Relaxed structures: SnGeO2

In SnGeO2, every Sn atom was replaced by Zn, Cd or Pb. Each began in the structure of SnGeO2, and the atoms and the lattice relaxed within its symmetry.

SnGeO2 (Pnma), unstable to distortion according to a learned potential, relaxed in rev-vdW-DF2 (VASP):
{"group": "Pnma", "cell": {"a": 5.249, "b": 4.439, "c": 11.367}, "sites": [["Ge", "4c", 0.0232, 0.75, 0.3993], ["O", "4c", 0.0878, 0.25, 0.4396], ["O", "4c", 0.1163, 0.25, 0.939], ["Sn", "4c", 0.0138, 0.75, 0.8778]]}

SnGeO2 (Pnma), unstable to distortion according to a learned potential, relaxed in LDA (CP2K):
{"group": "Pnma", "cell": {"a": 5.14, "b": 4.327, "c": 10.978}, "sites": [["Ge", "4c", 0.0211, 0.75, 0.397], ["O", "4c", 0.0891, 0.25, 0.4389], ["O", "4c", 0.1182, 0.25, 0.9379], ["Sn", "4c", 0.0104, 0.75, 0.8742]]}

ZnGeO2 (Pnma), unstable to distortion according to a learned potential, relaxed in LDA (CP2K):
{"group": "Pnma", "cell": {"a": 5.353, "b": 3.962, "c": 10.96}, "sites": [["Ge", "4c", 0.024, 0.75, 0.3877], ["O", "4c", 0.0732, 0.25, 0.4436], ["O", "4c", 0.108, 0.25, 0.9159], ["Zn", "4c", 0.0603, 0.75, 0.9184]]}

CdGeO2 (Pnma), unstable to distortion according to a learned potential, relaxed in LDA (CP2K):
{"group": "Pnma", "cell": {"a": 6.674, "b": 4.493, "c": 7.616}, "sites": [["Cd", "4c", 0.0947, 0.75, 0.8626], ["Ge", "4c", 0.0791, 0.75, 0.3811], ["O", "4c", 0.0652, 0.25, 0.4014], ["O", "4c", 0.1698, 0.25, 0.9691]]}

PbGeO2 (Pnma), unstable to distortion according to a learned potential, relaxed in LDA (CP2K):
{"group": "Pnma", "cell": {"a": 5.173, "b": 4.386, "c": 11.161}, "sites": [["Ge", "4c", 0.0238, 0.75, 0.4018], ["O", "4c", 0.0727, 0.25, 0.4366], ["O", "4c", 0.123, 0.25, 0.9349], ["Pb", "4c", 0.0034, 0.25, 0.1295]]}

ZnGeO2 (Pnma), held on the lattice of SnGeO2, relaxed in rev-vdW-DF2 (VASP):
{"group": "Pnma", "cell": {"a": 5.249, "b": 4.439, "c": 11.365}, "sites": [["Ge", "4c", 0.0253, 0.75, 0.3942], ["O", "4c", 0.0558, 0.25, 0.4375], ["O", "4c", 0.1082, 0.25, 0.9209], ["Zn", "4c", 0.0749, 0.75, 0.9293]]}

ZnGeO2 (Pnma), held on the lattice of SnGeO2, relaxed in LDA (CP2K):
{"group": "Pnma", "cell": {"a": 5.14, "b": 4.327, "c": 10.979}, "sites": [["Ge", "4c", 0.0233, 0.75, 0.3918], ["O", "4c", 0.0577, 0.25, 0.4373], ["O", "4c", 0.1085, 0.25, 0.9193], ["Zn", "4c", 0.0701, 0.75, 0.9259]]}
